Tetragonal IrCuCdGa from first principles

This crystal was derived from IrCuZnGa (I-4m2) by replacing Zn by Cd.

Structure relaxed by r2SCAN in the program VASP. Also run on that structure: RPA@r2SCAN (VASP). Relaxed separately: the machine-learned potential PET-MAD-S 1.6.

Computing times, on virtual CPUs of a shared Intel Xeon server
Method | k-points | One run
r2SCAN (VASP) | 14×14×14 | not given
r2SCAN (GPAW) | 14×14×14 | 7.2 min on 8 CPUs
RPA@r2SCAN (VASP) | n/a | not given
PET-MAD-S 1.6 | n/a | under 1 s on 1 CPU
One run is the wall time to compute the 4-atom cell from scratch, at fixed geometry with those k-points, plus any analysis of its bands, orbitals and charges, which differs between methods. The RPA's time for a cell covers about twenty starts of its program, on the primitive cell and several k-meshes, which count as one run.

The RPA's numerical error is about 5 meV per atom in a crystal with a clear gap and 15 in one without, or at times three times that, so it doesn't resolve smaller differences. The Fermi velocity is from interpolated bands, which at times puts it 10 to 20% too low. The density of states is a broadened average over interpolated bands, and can be 20% or more from the value at the Fermi level itself.

data_IrCuCdGa
_symmetry_space_group_name_H-M 'I-4m2'
_symmetry_Int_Tables_number 119
_cell_length_a 3.97
_cell_length_b 3.97
_cell_length_c 7.584
_cell_angle_alpha 90
_cell_angle_beta 90
_cell_angle_gamma 90
loop_
_atom_site_label
_atom_site_fract_x
_atom_site_fract_y
_atom_site_fract_z
Cu1 0 0 0.5
Cd1 0.5 0 0.25
Ga1 0 0.5 0.25
Ir1 0 0 0

At 0 K, PET-MAD-S 1.6 finds no imaginary vibration in a supercell of 32 atoms.

Formation energy (eV/atom): r2SCAN gives −0.038, RPA@r2SCAN gives −0.075, PET-MAD-S 1.6 gives −0.084
Volume per atom (Å³): r2SCAN gives 14.94, PET-MAD-S 1.6 gives 14.87
Bulk modulus (GPa): PET-MAD-S 1.6 gives 155
Density of states at E_F (states/eV per atom): r2SCAN gives 0.35
Mean Fermi velocity (10⁵ m/s): r2SCAN gives 7.1

It has no band gap in r2SCAN.